Relaxed structures: InGaAl5P7

One point defect at a time was put into InGaAl5P7: P-on-Al antisite (site 3 of 5); Al vacancy (site 4 of 5); Al-on-P antisite (site 5 of 7). The perfect cell has 42 atoms. Its lattice was held, and the atoms relaxed.

InGaAl5P7 (R3m), relaxed in PBEsol:
{"group": "R3m", "cell": {"a": 3.904, "c": 67.03}, "sites": [["Al", "3a", 0, 0, 0.1441], ["Al", "3a", 0, 0, 0.2844], ["Al", "3a", 0, 0, 0.4306], ["Al", "3a", 0, 0, 0.8577], ["Al", "3a", 0, 0, 0.998], ["Ga", "3a", 0, 0, 0.571], ["In", "3a", 0, 0, 0.7138], ["P", "3a", 0, 0, 0.1088], ["P", "3a", 0, 0, 0.2492], ["P", "3a", 0, 0, 0.3956], ["P", "3a", 0, 0, 0.5358], ["P", "3a", 0, 0, 0.676], ["P", "3a", 0, 0, 0.8223], ["P", "3a", 0, 0, 0.9626]]}

A neutral P-on-Al antisite (site 3 of 5) in InGaAl5P7 (R3m), 42-atom cell, relaxed in PBEsol:
42
Lattice="5.8567 -3.3814 0 5.8567 3.3814 0 -1.9522 1.1271 22.3432" pbc="T T T"
Al -0.002 0.001 0.134
Al 3.903 0.001 0.134
Al 7.807 0.001 0.13
P 0.001 -0.001 2.507
P 3.906 -0.001 2.507
P 7.81 -0.001 2.504
Al 3.905 -2.255 3.281
Al 1.953 1.127 3.281
Al 5.859 1.126 3.281
P 3.906 -2.255 5.649
P 1.954 1.127 5.649
P 5.859 1.126 5.649
Ga 1.954 -1.128 6.421
Ga 5.858 -1.129 6.421
Ga 3.907 2.253 6.42
P 1.957 -1.126 8.791
P 5.858 -1.132 8.791
P 3.905 2.254 8.788
Al 3.911 0.002 9.558
Al 7.808 0 9.553
Al 5.858 3.375 9.558
P 0.001 0.035 11.931
P 3.875 -0.019 11.931
P 7.848 -0.023 11.923
Al 3.906 -2.256 12.704
Al 1.954 1.126 12.704
P 5.859 1.126 12.654
P 5.85 1.131 15.005
P 3.9 -2.252 15.059
P 1.948 1.13 15.059
Al 1.949 -1.124 15.799
Al 5.852 -1.126 15.799
Al 3.898 2.258 15.801
P 5.856 -1.115 18.149
P 7.798 2.249 18.149
P 3.911 2.25 18.151
In -0.001 0.008 19.167
In 3.897 -0.003 19.167
In 7.813 -0.003 19.17
P -0.002 0.003 21.707
P 3.901 0 21.707
P 7.807 0.001 21.708

A neutral Al vacancy (site 4 of 5) in InGaAl5P7 (R3m), 42-atom cell, spin-polarized, relaxed in PBEsol:
41
Lattice="5.8567 -3.3814 0 5.8567 3.3814 0 -1.9522 1.1271 22.3432" pbc="T T T"
Al 0.001 0 0.16
Al 3.904 0 0.156
Al 7.809 0.001 0.156
P -0.001 0 2.535
P 3.903 0 2.527
P 7.808 0.001 2.527
Al 3.9 -2.252 3.322
Al 1.955 1.13 3.322
Al 5.856 1.123 3.322
P 3.9 -2.252 5.691
P 1.955 1.13 5.69
P 5.856 1.124 5.69
Ga 1.933 -1.116 6.507
Ga 5.856 -1.147 6.508
Ga 3.922 2.265 6.508
P 5.856 -1.247 8.845
P 1.853 -1.07 8.845
P 4.008 2.315 8.845
Al 3.906 0.001 9.516
Al 7.809 -0.002 9.516
P 0.001 -0.001 11.789
P 3.905 0 11.889
P 7.81 -0.001 11.889
Al 3.926 -2.267 12.594
Al 1.932 1.114 12.595
Al 5.858 1.151 12.595
P 3.912 -2.259 14.998
P 1.945 1.123 14.999
P 5.857 1.135 14.999
Al 1.954 -1.128 15.76
Al 5.857 -1.125 15.76
Al 3.903 2.253 15.76
P 1.955 -1.129 18.135
P 5.857 -1.124 18.135
P 3.902 2.252 18.135
In 0 0 19.173
In 3.905 -0.001 19.181
In 7.809 0 19.181
P -0.001 0 21.714
P 3.904 -0.001 21.719
P 7.809 0 21.719

A neutral Al-on-P antisite (site 5 of 7) in InGaAl5P7 (R3m), 42-atom cell, relaxed in PBEsol:
42
Lattice="5.8567 -3.3814 0 5.8567 3.3814 0 -1.9522 1.1271 22.3432" pbc="T T T"
Al 3.905 0.007 0.107
Al 7.814 -0.003 0.108
Al 5.851 3.377 0.107
P 3.904 0.017 2.462
P 7.823 -0.008 2.463
P 5.842 3.373 2.462
Al 3.904 -2.232 3.214
Al 1.933 1.116 3.214
Al 5.874 1.117 3.216
P 3.904 -2.229 5.563
P 1.93 1.115 5.563
P 5.877 1.116 5.566
Ga 1.952 -1.126 6.348
Ga 5.856 -1.127 6.348
Ga 3.901 2.256 6.26
P 1.954 -1.127 8.744
P 5.857 -1.128 8.744
Al 3.907 2.253 8.663
Al 3.906 -0.118 9.647
Al 0.103 0.058 9.647
Al 7.707 0.059 9.644
P 0.018 0.01 11.996
P 3.905 -0.02 11.996
P 7.794 0.009 11.993
Al 1.962 1.132 12.752
Al 5.849 1.131 12.751
Al 9.762 1.116 12.752
P 1.959 1.132 15.106
P 5.851 1.13 15.105
P 9.76 1.119 15.106
Al 1.952 -1.126 15.85
Al 5.855 -1.128 15.85
Al 3.906 2.253 15.87
P 1.952 -1.123 18.185
P 5.853 -1.129 18.185
P 3.907 2.253 18.201
In 0.003 0.002 19.191
In 3.904 -0.004 19.191
In 7.805 0.002 19.174
P 0.001 0 21.711
P 3.905 -0.001 21.711
P 7.808 0.001 21.69
